Relaxed structures: Cu2SnTe3

Biaxial strain was applied to Cu2SnTe3 in the (010) plane. Positive strain is tensile. The atoms and the rest of the lattice relaxed, so that the only stress is the imposed one.

Cu2SnTe3 (Imm2), relaxed in LDA (SIESTA):
{"group": "Imm2", "cell": {"a": 4.343, "b": 12.863, "c": 5.988}, "sites": [["Cu", "4d", 0, 0.3299, 0.9989], ["Sn", "2a", 0, 0, 0.0274], ["Te", "2b", 0, 0.5, 0.2179], ["Te", "4d", 0, 0.1816, 0.2811]]}

Cu2SnTe3 (Imm2), +1% biaxial strain in the (010) plane, relaxed in HSE12s (our DFT code):
{"group": "Imm2", "cell": {"a": 4.427, "b": 12.963, "c": 6.19}, "sites": [["Cu", "4d", 0, 0.3299, 0.9971], ["Sn", "2a", 0, 0, 0.0286], ["Te", "2b", 0, 0.5, 0.2373], ["Te", "4d", 0, 0.1763, 0.2726]]}

Cu2SnTe3 (Imm2), +1% biaxial strain in the (010) plane, relaxed in LDA (SIESTA):
{"group": "Imm2", "cell": {"a": 4.387, "b": 12.755, "c": 6.047}, "sites": [["Cu", "4d", 0, 0.3293, 0.9971], ["Sn", "2a", 0, 0, 0.0256], ["Te", "2b", 0, 0.5, 0.22], ["Te", "4d", 0, 0.1817, 0.2828]]}

Cu2SnTe3 (Imm2), +2% biaxial strain in the (010) plane, relaxed in r2SCAN (our DFT code):
{"group": "Imm2", "cell": {"a": 4.45, "b": 12.811, "c": 6.203}, "sites": [["Cu", "4d", 0, 0.3291, 0.9979], ["Sn", "2a", 0, 0, 0.0243], ["Te", "2b", 0, 0.5, 0.2257], ["Te", "4d", 0, 0.1797, 0.2798]]}

Cu2SnTe3 (Imm2), +2% biaxial strain in the (010) plane, relaxed in PBEsol (our DFT code):
{"group": "Imm2", "cell": {"a": 4.41, "b": 12.68, "c": 6.145}, "sites": [["Cu", "4d", 0, 0.329, 0.9975], ["Sn", "2a", 0, 0, 0.0237], ["Te", "2b", 0, 0.5, 0.2212], ["Te", "4d", 0, 0.1815, 0.2827]]}

Cu2SnTe3 (Imm2), +2% biaxial strain in the (010) plane, relaxed in r2SCAN+SOC (our DFT code):
{"group": "Imm2", "cell": {"a": 4.453, "b": 12.811, "c": 6.206}, "sites": [["Cu", "4d", 0, 0.3291, 0.0023], ["Sn", "2a", 0, 0, 0.976], ["Te", "2b", 0, 0.5, 0.7748], ["Te", "4d", 0, 0.1799, 0.7197]]}

Cu2SnTe3 (Imm2), +2% biaxial strain in the (010) plane, relaxed in HSE12s (our DFT code):
{"group": "Imm2", "cell": {"a": 4.471, "b": 12.887, "c": 6.252}, "sites": [["Cu", "4d", 0, 0.3297, 0.9954], ["Sn", "2a", 0, 0, 0.028], ["Te", "2b", 0, 0.5, 0.2401], ["Te", "4d", 0, 0.1764, 0.2733]]}

Cu2SnTe3 (Imm2), +2% biaxial strain in the (010) plane, relaxed in HSE06 (our DFT code):
{"group": "Imm2", "cell": {"a": 4.464, "b": 12.86, "c": 6.23}, "sites": [["Cu", "4d", 0, 0.3296, 0.9959], ["Sn", "2a", 0, 0, 0.0273], ["Te", "2b", 0, 0.5, 0.236], ["Te", "4d", 0, 0.1774, 0.2751]]}

Cu2SnTe3 (Imm2), +2% biaxial strain in the (010) plane, relaxed in LDA (SIESTA):
{"group": "Imm2", "cell": {"a": 4.43, "b": 12.648, "c": 6.107}, "sites": [["Cu", "4d", 0, 0.3288, 0.0046], ["Sn", "2a", 0, 0, 0.9761], ["Te", "2b", 0, 0.5, 0.7781], ["Te", "4d", 0, 0.1818, 0.7157]]}

Cu2SnTe3 (Imm2), +3% biaxial strain in the (010) plane, relaxed in r2SCAN (our DFT code):
{"group": "Imm2", "cell": {"a": 4.493, "b": 12.731, "c": 6.264}, "sites": [["Cu", "4d", 0, 0.3289, 0.0033], ["Sn", "2a", 0, 0, 0.977], ["Te", "2b", 0, 0.5, 0.7724], ["Te", "4d", 0, 0.1798, 0.7194]]}

Cu2SnTe3 (Imm2), +3% biaxial strain in the (010) plane, relaxed in PBEsol (our DFT code):
{"group": "Imm2", "cell": {"a": 4.453, "b": 12.583, "c": 6.205}, "sites": [["Cu", "4d", 0, 0.3287, 0.0039], ["Sn", "2a", 0, 0, 0.9778], ["Te", "2b", 0, 0.5, 0.7769], ["Te", "4d", 0, 0.1816, 0.7161]]}

Cu2SnTe3 (Imm2), +3% biaxial strain in the (010) plane, relaxed in r2SCAN+SOC (our DFT code):
{"group": "Imm2", "cell": {"a": 4.497, "b": 12.73, "c": 6.266}, "sites": [["Cu", "4d", 0, 0.3289, 0.9967], ["Sn", "2a", 0, 0, 0.0227], ["Te", "2b", 0, 0.5, 0.2271], ["Te", "4d", 0, 0.1799, 0.2811]]}

Cu2SnTe3 (Imm2), +3% biaxial strain in the (010) plane, relaxed in HSE12s (our DFT code):
{"group": "Imm2", "cell": {"a": 4.515, "b": 12.817, "c": 6.313}, "sites": [["Cu", "4d", 0, 0.3295, 0.9936], ["Sn", "2a", 0, 0, 0.0276], ["Te", "2b", 0, 0.5, 0.2431], ["Te", "4d", 0, 0.1766, 0.2737]]}

Cu2SnTe3 (Imm2), +3% biaxial strain in the (010) plane, relaxed in HSE06 (our DFT code):
{"group": "Imm2", "cell": {"a": 4.508, "b": 12.788, "c": 6.291}, "sites": [["Cu", "4d", 0, 0.3294, 0.9944], ["Sn", "2a", 0, 0, 0.0266], ["Te", "2b", 0, 0.5, 0.2387], ["Te", "4d", 0, 0.1776, 0.2756]]}

Cu2SnTe3 (Imm2), +3% biaxial strain in the (010) plane, relaxed in LDA (SIESTA):
{"group": "Imm2", "cell": {"a": 4.473, "b": 12.542, "c": 6.167}, "sites": [["Cu", "4d", 0, 0.3283, 0.994], ["Sn", "2a", 0, 0, 0.0221], ["Te", "2b", 0, 0.5, 0.2238], ["Te", "4d", 0, 0.1819, 0.2858]]}

Cu2SnTe3 (Imm2), +3% biaxial strain in the (010) plane, other dimensions held, relaxed in r2SCAN (our DFT code):
{"group": "Imm2", "cell": {"a": 4.493, "b": 12.984, "c": 6.264}, "sites": [["Cu", "4d", 0, 0.329, 0.0011], ["Sn", "2a", 0, 0, 0.9757], ["Te", "2b", 0, 0.5, 0.7737], ["Te", "4d", 0, 0.1791, 0.7215]]}

Cu2SnTe3 (Imm2), +3% biaxial strain in the (010) plane, other dimensions held, relaxed in PBEsol (our DFT code):
{"group": "Imm2", "cell": {"a": 4.453, "b": 12.882, "c": 6.205}, "sites": [["Cu", "4d", 0, 0.3289, 0.0009], ["Sn", "2a", 0, 0, 0.9765], ["Te", "2b", 0, 0.5, 0.7791], ["Te", "4d", 0, 0.1808, 0.7186]]}

Cu2SnTe3 (Imm2), +3% biaxial strain in the (010) plane, other dimensions held, relaxed in r2SCAN+SOC (our DFT code):
{"group": "Imm2", "cell": {"a": 4.497, "b": 12.989, "c": 6.266}, "sites": [["Cu", "4d", 0, 0.329, 0.9989], ["Sn", "2a", 0, 0, 0.024], ["Te", "2b", 0, 0.5, 0.2257], ["Te", "4d", 0, 0.1793, 0.279]]}

Cu2SnTe3 (Imm2), +3% biaxial strain in the (010) plane, other dimensions held, relaxed in HSE12s (our DFT code):
{"group": "Imm2", "cell": {"a": 4.515, "b": 13.045, "c": 6.313}, "sites": [["Cu", "4d", 0, 0.3292, 0.9954], ["Sn", "2a", 0, 0, 0.0285], ["Te", "2b", 0, 0.5, 0.2425], ["Te", "4d", 0, 0.1756, 0.2718]]}

Cu2SnTe3 (Imm2), +3% biaxial strain in the (010) plane, other dimensions held, relaxed in HSE06 (our DFT code):
{"group": "Imm2", "cell": {"a": 4.508, "b": 13.021, "c": 6.291}, "sites": [["Cu", "4d", 0, 0.3293, 0.9964], ["Sn", "2a", 0, 0, 0.0275], ["Te", "2b", 0, 0.5, 0.2377], ["Te", "4d", 0, 0.1766, 0.2736]]}

Cu2SnTe3 (Imm2), +3% biaxial strain in the (010) plane, other dimensions held, relaxed in LDA (SIESTA):
{"group": "Imm2", "cell": {"a": 4.473, "b": 12.863, "c": 6.167}, "sites": [["Cu", "4d", 0, 0.3287, 0.9973], ["Sn", "2a", 0, 0, 0.0235], ["Te", "2b", 0, 0.5, 0.2213], ["Te", "4d", 0, 0.181, 0.2829]]}
